Relaxed structures: W2SSe3

Biaxial strain was applied to W2SSe3 in the (100) plane. Positive strain is tensile. Indices refer to the conventional cell of the ordered crystal (C2/m). On the hexagonal axes of the simpler crystal in which S and Se aren't told apart, (100) is of the type {0001}. The atoms and the rest of the lattice relaxed, so that the only stress is the imposed one.

W2SSe3 (C2/m), +1% biaxial strain in the (100) plane, relaxed in r2SCAN+D3(BJ) (VASP):
{"group": "C2/m", "cell": {"a": 26.347, "b": 3.299, "c": 5.709, "beta": 102.01}, "sites": [["S", "4i", 0.0644, 0, 0.738], ["Se", "4i", 0.0581, 0.5, 0.2323], ["Se", "4i", 0.187, 0.5, 0.3554], ["Se", "4i", 0.1883, 0, 0.8577], ["W", "4i", 0.1228, 0, 0.4643], ["W", "4i", 0.1228, 0.5, 0.9574]]}

W2SSe3 (C2/m), +1% biaxial strain in the (100) plane, relaxed in PBE+D3(BJ) (GPAW):
{"group": "C2/m", "cell": {"a": 25.77, "b": 3.278, "c": 5.673, "beta": 102.2}, "sites": [["S", "4i", 0.0626, 0, 0.7364], ["Se", "4i", 0.056, 0.5, 0.2308], ["Se", "4i", 0.1894, 0.5, 0.3579], ["Se", "4i", 0.1906, 0, 0.8602], ["W", "4i", 0.1228, 0.5, 0.958], ["W", "4i", 0.1229, 0, 0.4643]]}

W2SSe3 (C2/m), +2% biaxial strain in the (100) plane, relaxed in r2SCAN+D3(BJ) (VASP):
{"group": "C2/m", "cell": {"a": 26.261, "b": 3.331, "c": 5.765, "beta": 102.18}, "sites": [["S", "4i", 0.0646, 0, 0.7384], ["Se", "4i", 0.0583, 0.5, 0.2328], ["Se", "4i", 0.1867, 0.5, 0.3554], ["Se", "4i", 0.1882, 0, 0.8579], ["W", "4i", 0.1228, 0, 0.4649], ["W", "4i", 0.1228, 0.5, 0.9574]]}

W2SSe3 (C2/m), +2% biaxial strain in the (100) plane, relaxed in PBE+D3(BJ) (GPAW):
{"group": "C2/m", "cell": {"a": 25.693, "b": 3.311, "c": 5.729, "beta": 102.36}, "sites": [["S", "4i", 0.0628, 0, 0.7367], ["Se", "4i", 0.0562, 0.5, 0.231], ["Se", "4i", 0.1891, 0.5, 0.3576], ["Se", "4i", 0.1904, 0, 0.8601], ["W", "4i", 0.1228, 0.5, 0.9578], ["W", "4i", 0.1229, 0, 0.4647]]}

W2SSe3 (C2/m), +3% biaxial strain in the (100) plane, relaxed in r2SCAN+D3(BJ) (VASP):
{"group": "C2/m", "cell": {"a": 26.175, "b": 3.364, "c": 5.822, "beta": 102.34}, "sites": [["S", "4i", 0.0648, 0, 0.7386], ["Se", "4i", 0.0585, 0.5, 0.233], ["Se", "4i", 0.1865, 0.5, 0.3552], ["Se", "4i", 0.1881, 0, 0.8578], ["W", "4i", 0.1228, 0, 0.4652], ["W", "4i", 0.1228, 0.5, 0.9571]]}

W2SSe3 (C2/m), +3% biaxial strain in the (100) plane, relaxed in PBE+D3(BJ) (GPAW):
{"group": "C2/m", "cell": {"a": 25.617, "b": 3.343, "c": 5.785, "beta": 102.52}, "sites": [["S", "4i", 0.063, 0, 0.7369], ["Se", "4i", 0.0565, 0.5, 0.2312], ["Se", "4i", 0.1888, 0.5, 0.3574], ["Se", "4i", 0.1902, 0, 0.86], ["W", "4i", 0.1228, 0.5, 0.9574], ["W", "4i", 0.1229, 0, 0.465]]}

W2SSe3 (C2/m), +3% biaxial strain in the (100) plane, other dimensions held, relaxed in r2SCAN+D3(BJ) (VASP):
{"group": "C2/m", "cell": {"a": 26.468, "b": 3.364, "c": 5.822, "beta": 102.2}, "sites": [["S", "4i", 0.0655, 0, 0.7402], ["Se", "4i", 0.0592, 0.5, 0.2344], ["Se", "4i", 0.1859, 0.5, 0.3555], ["Se", "4i", 0.1874, 0, 0.858], ["W", "4i", 0.1228, 0, 0.4661], ["W", "4i", 0.1229, 0.5, 0.958]]}

W2SSe3 (C2/m), +3% biaxial strain in the (100) plane, other dimensions held, relaxed in PBE+D3(BJ) (GPAW):
{"group": "C2/m", "cell": {"a": 25.883, "b": 3.343, "c": 5.785, "beta": 102.39}, "sites": [["S", "4i", 0.0636, 0, 0.7378], ["Se", "4i", 0.0571, 0.5, 0.2319], ["Se", "4i", 0.1882, 0.5, 0.3569], ["Se", "4i", 0.1896, 0, 0.8595], ["W", "4i", 0.1229, 0.5, 0.9576], ["W", "4i", 0.1229, 0, 0.4652]]}
